LiDy2Co2 (P4/mbm)

The starting structure is that of MgCe2Cu2 (P4/mbm), with Ce replaced by Dy, Cu replaced by Co, and Mg replaced by Li.

VASP relaxed the atoms and the lattice in PBE, with PBE PAW potentials (Li_sv, Co, Dy_3), a 520 eV cutoff, Gaussian smearing of 0.1 eV and 4×4×7 k-points along the computed cell's own vectors. The spins are collinear and spin–orbit coupling is left out, so no moment has an orbital part. An atom's moment is the part within a sphere round it, so the atoms' moments needn't add up to the cell's.

Computing times, on virtual CPUs of a shared Intel Xeon server
Method | k-points | Work | Runs | Total CPU time
PBE (VASP) | 4×4×7 | 1 cell of 10 atoms, relaxed | 6 | 10 h
A total includes any relaxation, mostly from another method's geometry, and further runs for band edges, spin states, other properties or references, whose cells and meshes can differ.

The 4f electrons of Dy are frozen in the core, as in Dy³⁺, so no computed moment includes theirs. By Hund's rules the free ion has 10 μB, from spin and orbit together, and a crystal's field can lower that. The PBE formation energy is against the pure elements, each relaxed by the same method, and has no fitted corrections. In a test on known compounds, such values lay typically 0.05 eV per atom from measured enthalpies, and over 0.18 in one case of ten. It doesn't show whether the crystal is stable against other compounds.

Net spin moment of the 10-atom cell, without the 4f electrons of Dy: PBE gives 0.00 μB
Formation energy: PBE gives −0.067 eV/atom
Volume: PBE gives 19.14 Å³ per atom

In PBE the state given has no atom with a moment of 0.1 μB or more, and no gap or one of under 0.1 eV. Its spins started with sizes of 2.5 μB on Co. The crystal was first relaxed from a start with parallel spins, and two other patterns of signs were then tried at that geometry. Both ended with much the same moments as the first. An order that wasn't tried may lie lower. The relaxation kept the symmetry of the atoms and their starting spins. Any distortions of under 0.02 Å were then averaged out.

The crystal is tetragonal, P4/mbm (No. 127), with a = 7.063 Å, c = 3.837 Å. These and the sites are of the conventional cell, and the computed one has 10 atoms.

Element | Site | Position | Spin moment in PBE, without the 4f electrons of Dy (μB)
Li | 2a | 0, 0, 0 | 0.00
Co | 4g | 0.3863, 0.1137, 0 | 0.00
Dy | 4h | 0.1767, 0.3233, 1/2 | 0.00